Relaxed structures: Pb2SnSe2Te

One point defect at a time was put into Pb2SnSe2Te: Se vacancy; Pb vacancy. The perfect cell has 24 atoms. Its lattice was held, and the atoms relaxed.

Pb2SnSe2Te (P-3m1), relaxed in r2SCAN:
{"group": "P-3m1", "cell": {"a": 4.415, "c": 10.813}, "sites": [["Pb", "2d", "1/3", "2/3", 0.8162], ["Se", "2d", "1/3", "2/3", 0.3466], ["Sn", "1b", 0, 0, 0.5], ["Te", "1a", 0, 0, 0]]}

A neutral Se vacancy in Pb2SnSe2Te (P-3m1), 24-atom cell, relaxed in r2SCAN:
{"group": "P3m1", "cell": {"a": 8.831, "c": 10.813}, "sites": [["Pb", "1a", 0, 0, 0.2002], ["Pb", "1b", "1/3", "2/3", 0.8272], ["Pb", "3d", 0.287, 0.1435, 0.8128], ["Pb", "3d", 0.5119, 0.0238, 0.1788], ["Se", "1b", "1/3", "2/3", 0.362], ["Se", "3d", 0.007, 0.5035, 0.6496], ["Se", "3d", 0.3427, 0.1713, 0.3397], ["Sn", "1c", "2/3", "1/3", 0.5042], ["Sn", "3d", 0.179, 0.358, 0.5091], ["Te", "1c", "2/3", "1/3", 0.9943], ["Te", "3d", 0.164, 0.328, 0.9963]]}

A neutral Se vacancy in Pb2SnSe2Te (P-3m1), 24-atom cell, relaxed in PBEsol:
{"group": "P3m1", "cell": {"a": 8.716, "c": 10.674}, "sites": [["Pb", "1a", 0, 0, 0.1875], ["Pb", "1b", "1/3", "2/3", 0.8186], ["Pb", "3d", 0.3187, 0.1594, 0.8092], ["Pb", "3d", 0.503, 0.0059, 0.1823], ["Se", "1b", "1/3", "2/3", 0.3565], ["Se", "3d", 0.3333, 0.1667, 0.3483], ["Se", "3d", 0.5003, 0.0006, 0.6543], ["Sn", "1c", "2/3", "1/3", 0.5015], ["Sn", "3d", 0.1674, 0.3348, 0.5045], ["Te", "1c", "2/3", "1/3", 0.9856], ["Te", "3d", 0.1662, 0.3324, 0.0005]]}

A neutral Pb vacancy in Pb2SnSe2Te (P-3m1), 24-atom cell, relaxed in r2SCAN:
{"group": "P3m1", "cell": {"a": 8.831, "c": 10.813}, "sites": [["Pb", "1c", "2/3", "1/3", 0.1539], ["Pb", "3d", 0.1661, 0.3322, 0.1785], ["Pb", "3d", 0.5001, 0.0002, 0.814], ["Se", "1a", 0, 0, 0.3561], ["Se", "1c", "2/3", "1/3", 0.6605], ["Se", "3d", 0.026, 0.513, 0.3628], ["Se", "3d", 0.1837, 0.3673, 0.6445], ["Sn", "1b", "1/3", "2/3", 0.5029], ["Sn", "3d", 0.3307, 0.1654, 0.4998], ["Te", "1b", "1/3", "2/3", 0.0057], ["Te", "3d", 0.3286, 0.1643, 0.0021]]}

A neutral Pb vacancy in Pb2SnSe2Te (P-3m1), 24-atom cell, relaxed in PBEsol:
{"group": "P3m1", "cell": {"a": 8.716, "c": 10.674}, "sites": [["Pb", "1c", "2/3", "1/3", 0.1577], ["Pb", "3d", 0.0008, 0.5004, 0.8178], ["Pb", "3d", 0.1655, 0.3309, 0.183], ["Se", "1a", 0, 0, 0.3529], ["Se", "1c", "2/3", "1/3", 0.6573], ["Se", "3d", 0.0142, 0.5071, 0.3557], ["Se", "3d", 0.1794, 0.3587, 0.6456], ["Sn", "1b", "1/3", "2/3", 0.5028], ["Sn", "3d", 0.3338, 0.1669, 0.5018], ["Te", "1b", "1/3", "2/3", 0.004], ["Te", "3d", 0.3241, 0.1621, 0.9994]]}
